Relaxed structures: KNiPS4

Biaxial strain was applied to KNiPS4 in the (001) plane. Positive strain is tensile. Indices refer to the conventional cell of the ordered crystal (P42/mnm). The atoms and the rest of the lattice relaxed, so that the only stress is the imposed one.

KNiPS4 (P42/mnm), +1% biaxial strain in the (001) plane, relaxed in r2SCAN (VASP):
{"group": "P4_2/mnm", "cell": {"a": 8.363, "c": 10.749}, "sites": [["K", "4d", 0, 0.5, 0.25], ["Ni", "2a", 0, 0, 0], ["Ni", "2b", 0, 0, 0.5], ["P", "4f", 0.2495, 0.7505, 0.5], ["S", "8i", 0.0066, 0.2637, 0], ["S", "8j", 0.1356, 0.8644, 0.3578]]}

KNiPS4 (P42/mnm), +1% biaxial strain in the (001) plane, relaxed in PBEsol (VASP):
{"group": "P4_2/mnm", "cell": {"a": 8.347, "c": 10.605}, "sites": [["K", "4d", 0, 0.5, 0.25], ["Ni", "2a", 0, 0, 0], ["Ni", "2b", 0, 0, 0.5], ["P", "4f", 0.2492, 0.7508, 0.5], ["S", "8i", 0.0052, 0.2614, 0], ["S", "8j", 0.1334, 0.8666, 0.3565]]}

KNiPS4 (P42/mnm), +2% biaxial strain in the (001) plane, relaxed in r2SCAN (VASP):
{"group": "P4_2/mnm", "cell": {"a": 8.446, "c": 10.67}, "sites": [["K", "4d", 0, 0.5, 0.25], ["Ni", "2a", 0, 0, 0], ["Ni", "2b", 0, 0, 0.5], ["P", "4f", 0.2494, 0.7506, 0.5], ["S", "8i", 0.0085, 0.2618, 0], ["S", "8j", 0.1355, 0.8645, 0.3574]]}

KNiPS4 (P42/mnm), +2% biaxial strain in the (001) plane, relaxed in PBEsol (VASP):
{"group": "P4_2/mnm", "cell": {"a": 8.43, "c": 10.512}, "sites": [["K", "4d", 0, 0.5, 0.25], ["Ni", "2a", 0, 0, 0], ["Ni", "2b", 0, 0, 0.5], ["P", "4f", 0.2491, 0.7509, 0.5], ["S", "8i", 0.0071, 0.2594, 0], ["S", "8j", 0.1333, 0.8667, 0.3559]]}

KNiPS4 (P42/mnm), +3% biaxial strain in the (001) plane, relaxed in r2SCAN (VASP):
{"group": "P4_2/mnm", "cell": {"a": 8.529, "c": 10.593}, "sites": [["K", "4d", 0, 0.5, 0.25], ["Ni", "2a", 0, 0, 0], ["Ni", "2b", 0, 0, 0.5], ["P", "4f", 0.2493, 0.7507, 0.5], ["S", "8i", 0.0104, 0.26, 0], ["S", "8j", 0.1355, 0.8645, 0.357]]}

KNiPS4 (P42/mnm), +3% biaxial strain in the (001) plane, relaxed in PBEsol (VASP):
{"group": "P4_2/mnm", "cell": {"a": 8.512, "c": 10.433}, "sites": [["K", "4d", 0, 0.5, 0.25], ["Ni", "2a", 0, 0, 0], ["Ni", "2b", 0, 0, 0.5], ["P", "4f", 0.249, 0.751, 0.5], ["S", "8i", 0.009, 0.2574, 0], ["S", "8j", 0.1332, 0.8668, 0.3556]]}

KNiPS4 (P42/mnm), +3% biaxial strain in the (001) plane, other dimensions held, relaxed in r2SCAN (VASP):
{"group": "P4_2/mnm", "cell": {"a": 8.529, "c": 10.83}, "sites": [["K", "4d", 0, 0.5, 0.25], ["Ni", "2a", 0, 0, 0], ["Ni", "2b", 0, 0, 0.5], ["P", "4f", 0.2494, 0.7506, 0.5], ["S", "8i", 0.0103, 0.2603, 0], ["S", "8j", 0.1355, 0.8645, 0.3601]]}

KNiPS4 (P42/mnm), +3% biaxial strain in the (001) plane, other dimensions held, relaxed in PBEsol (VASP):
{"group": "P4_2/mnm", "cell": {"a": 8.512, "c": 10.688}, "sites": [["K", "4d", 0, 0.5, 0.25], ["Ni", "2a", 0, 0, 0], ["Ni", "2b", 0, 0, 0.5], ["P", "4f", 0.2492, 0.7508, 0.5], ["S", "8i", 0.0089, 0.2577, 0], ["S", "8j", 0.1332, 0.8668, 0.359]]}
